SnTi2SiO8 (Cmm2)

SnTi2SiO8 was derived from SnGe2SiO8 (Cmmm; itself made from GeO2 by substitution) by rearranging the Si and Ge atoms into a pattern of space group Cmm2, then replacing Ge by Ti.

Method
The geometry is from PBEsol (420 eV cutoff) under symmetry constraints. Single-point runs followed with the hybrid HSEsol. Values from the machine-learned potential SevenNet-0+D3(BJ) follow a separate relaxation.

Computing times, on virtual CPUs of a shared Intel Xeon (Granite Rapids) server
Method | k-points | One run
PBEsol | 6×6×4 | 77 s on 1 CPU
r2SCAN+rVV10 | 6×6×4 | 53 s on 1 CPU
HSEsol | 3×3×3 | 66 s on 1 CPU
SevenNet-0+D3(BJ) | n/a | under 1 s on 1 CPU
One run is the wall time to compute the 12-atom cell from scratch, at fixed geometry with those k-points, plus any analysis of its bands, orbitals and charges, which differs between methods.

Structure
data_SnTi2SiO8
_symmetry_space_group_name_H-M 'Cmm2'
_symmetry_Int_Tables_number 35
_cell_length_a 6.407
_cell_length_b 6.408
_cell_length_c 5.919
_cell_angle_alpha 90
_cell_angle_beta 90
_cell_angle_gamma 90
loop_
_atom_site_label
_atom_site_fract_x
_atom_site_fract_y
_atom_site_fract_z
O1 0 0.2832 0.7662
O2 0.1881 0 0.9809
O3 0 0.302 0.2387
O4 0.1802 0 0.5188
Ti1 0 0.5 0.992
Si1 0 0 0.7519
Ti2 0 0 0.239
Sn1 0 0.5 0.5079

Ti has 6 O at 1.93 to 2.02 Å; Si has 6 O at 1.80 to 1.82 Å; Sn has 6 O at 2.04 to 2.07 Å.

Properties
Property | Method and value
Band gap (eV) | PBEsol gives 1.64, HSEsol gives 3.33
Formation energy (eV/atom) | PBEsol gives −2.613, SevenNet-0+D3(BJ) gives −2.615
Volume per atom (Å³) | PBEsol gives 10.13, SevenNet-0+D3(BJ) gives 10.29
Bulk modulus (GPa) | SevenNet-0+D3(BJ) gives 222
Harmonic-mean electron mass (m_e) | PBEsol gives 1.545
Harmonic-mean hole mass (m_e) | PBEsol gives 1.72

In PBEsol the gap is direct; the valence edge is mainly O p; the conduction edge is mainly Ti d.

Stability
At 0 K, SevenNet-0+D3(BJ) finds no imaginary vibration in a supercell of 48 atoms.